Hf5RuRh4 (P4/mmm)

The starting structure is a calculated one from the Alexandria database (agm003639633).

The geometry is from r2SCAN (our DFT code, 500 eV cutoff) under symmetry constraints. Single-point runs followed with the hybrid HSE06 (our DFT code). Values from PBEsol (our DFT code) and the machine-learned potential PET-MAD-S 1.6 follow a separate relaxation.

Computing times, on virtual CPUs of a shared AMD EPYC server
Method | k-points | One run
r2SCAN (our DFT code) | 9×9×2 | 67 s on 1 CPU
r2SCAN (VASP) | 9×9×2 | not given
PBEsol (our DFT code) | 9×9×2 | 47 s on 1 CPU
HSE06 (our DFT code) | 9×9×2 | 51 s on 8 CPUs
PET-MAD-S 1.6 | n/a | under 1 s on 1 CPU
One run is the wall time to compute the 10-atom cell from scratch, at fixed geometry with those k-points, plus any analysis of its bands, orbitals and charges, which differs between methods.

HSE06 tends to make a metal's bands too wide and its moments too large, so a GGA is often nearer to measurement. The density of states is a broadened average over interpolated bands, and can be 20% or more from the value at the Fermi level itself.

Property | Method and value
Formation energy (eV/atom) | r2SCAN gives −0.874, PBEsol gives −0.808, PET-MAD-S 1.6 gives −0.880
Volume per atom (Å³) | r2SCAN gives 17.11, PBEsol gives 16.80, PET-MAD-S 1.6 gives 17.28
Bulk modulus (GPa) | PET-MAD-S 1.6 gives 156
Density of states at E_F (states/eV per atom) | r2SCAN gives 0.69, HSE06 gives 0.51, PBEsol gives 0.74
Highest phonon at Γ (cm⁻¹) | PBEsol gives 185, PET-MAD-S 1.6 gives 184

It has no band gap in r2SCAN, and the states at the Fermi level are mainly Hf d and Rh d. It has none in HSE06 either.

At 0 K, PBEsol finds almost no stiffness against one strain.

Tetragonal, P4/mmm (No. 123), with a = 3.299 Å, c = 15.730 Å
Ru 1d (1/2, 1/2, 1/2)
Rh 2h (1/2, 1/2, 0.0997), 2h (1/2, 1/2, 0.2986)
Hf 1a (0, 0, 0), 2g (0, 0, 0.1992), 2g (0, 0, 0.3993)